Relaxed structures: Ba2PbWO6

In Ba2PbWO6, every W atom was replaced by Mo or Te. Each began in the structure of Ba2PbWO6, and the atoms and the lattice relaxed within its symmetry.

Ba2PbWO6 (C2/m), relaxed in HSE06 (VASP):
{"group": "C2/m", "cell": {"a": 10.452, "b": 6.047, "c": 6.191, "beta": 124.52}, "sites": [["Ba", "4i", 0.2465, 0, 0.7364], ["O", "4i", 0.2131, 0.5, 0.7983], ["O", "8j", 0.0493, 0.2757, 0.337], ["Pb", "2a", 0, 0, 0], ["W", "2d", 0, 0.5, 0.5]]}

Ba2PbWO6 (C2/m), relaxed in LDA (SIESTA):
{"group": "C2/m", "cell": {"a": 10.308, "b": 5.947, "c": 6.156, "beta": 124.33}, "sites": [["Ba", "4i", 0.2464, 0, 0.737], ["O", "4i", 0.2141, 0.5, 0.8024], ["O", "8j", 0.0526, 0.2726, 0.3397], ["Pb", "2a", 0, 0, 0], ["W", "2d", 0, 0.5, 0.5]]}

Ba2PbMoO6 (C2/m), relaxed in PBEsol (Quantum ESPRESSO):
{"group": "C2/m", "cell": {"a": 10.354, "b": 5.983, "c": 6.17, "beta": 124.35}, "sites": [["Ba", "4i", 0.2463, 0, 0.7364], ["Mo", "2d", 0, 0.5, 0.5], ["O", "4i", 0.2139, 0.5, 0.7998], ["O", "8j", 0.0509, 0.2737, 0.3379], ["Pb", "2a", 0, 0, 0]]}

Ba2PbMoO6 (C2/m), relaxed in r2SCAN (VASP):
{"group": "C2/m", "cell": {"a": 10.441, "b": 6.029, "c": 6.202, "beta": 124.58}, "sites": [["Ba", "4i", 0.2467, 0, 0.738], ["Mo", "2d", 0, 0.5, 0.5], ["O", "4i", 0.2143, 0.5, 0.7972], ["O", "8j", 0.0483, 0.2747, 0.3354], ["Pb", "2a", 0, 0, 0]]}

Ba2PbMoO6 (C2/m), relaxed in LDA (SIESTA):
{"group": "C2/m", "cell": {"a": 10.274, "b": 5.924, "c": 6.147, "beta": 124.26}, "sites": [["Ba", "4i", 0.2461, 0, 0.737], ["Mo", "2d", 0, 0.5, 0.5], ["O", "4i", 0.2145, 0.5, 0.8018], ["O", "8j", 0.0523, 0.272, 0.3391], ["Pb", "2a", 0, 0, 0]]}

Ba2PbTeO6 (C2/m), relaxed in PBEsol (Quantum ESPRESSO) (doubtful: two programs disagree under PBEsol):
{"group": "C2/m", "cell": {"a": 10.493, "b": 6.052, "c": 6.192, "beta": 124.84}, "sites": [["Ba", "4i", 0.247, 0, 0.7398], ["O", "4i", 0.2201, 0.5, 0.7977], ["O", "8j", 0.0443, 0.2714, 0.3262], ["Pb", "2a", 0, 0, 0], ["Te", "2d", 0, 0.5, 0.5]]}

Ba2PbTeO6 (C2/m), relaxed in r2SCAN (VASP) (doubtful: two programs disagree under PBEsol):
{"group": "C2/m", "cell": {"a": 10.533, "b": 6.07, "c": 6.196, "beta": 125.02}, "sites": [["Ba", "4i", 0.2474, 0, 0.742], ["O", "4i", 0.2182, 0.5, 0.7895], ["O", "8j", 0.0398, 0.2746, 0.3237], ["Pb", "2a", 0, 0, 0], ["Te", "2d", 0, 0.5, 0.5]]}
